Relaxed structures: In3Cu5O4

In In3Cu5O4 at 4 GPa, every Cu atom was replaced by Li or Ag. Each began in the structure of In3Cu5O4, and the atoms and the lattice relaxed at 4 GPa within its symmetry.

In3Li5O4 (Pm), at 4 GPa, relaxed in PBEsol (VASP):
{"group": "Pm", "cell": {"a": 4.853, "b": 5.972, "c": 5.797, "beta": 114.35}, "sites": [["In", "1b", 0.728, 0.5, 0.603], ["In", "2c", 0.2926, 0.2367, 0.9527], ["Li", "1a", 0.6748, 0, 0.4837], ["Li", "1a", 0.7937, 0, 0.9259], ["Li", "1b", 0.8768, 0.5, 0.1749], ["Li", "2c", 0.147, 0.1953, 0.4168], ["O", "1a", 0.425, 0, 0.6507], ["O", "1a", 0.7897, 0, 0.2301], ["O", "1b", 0.2795, 0.5, 0.3036], ["O", "1b", 0.5533, 0.5, 0.8891]]}

In3Ag5O4 (Pm), at 4 GPa, relaxed in PBEsol (VASP):
{"group": "Pm", "cell": {"a": 5.104, "b": 5.999, "c": 6.195, "beta": 96.87}, "sites": [["Ag", "1a", 0.2496, 0, 0.8612], ["Ag", "1a", 0.2648, 0, 0.3799], ["Ag", "1b", 0.3024, 0.5, 0.8492], ["Ag", "2c", 0.6555, 0.2595, 0.6543], ["In", "1b", 0.2599, 0.5, 0.4175], ["In", "2c", 0.8401, 0.2564, 0.1728], ["O", "1a", 0.5654, 0, 0.1056], ["O", "1a", 0.9317, 0, 0.6271], ["O", "1b", 0.5338, 0.5, 0.1874], ["O", "1b", 0.9012, 0.5, 0.9182]]}
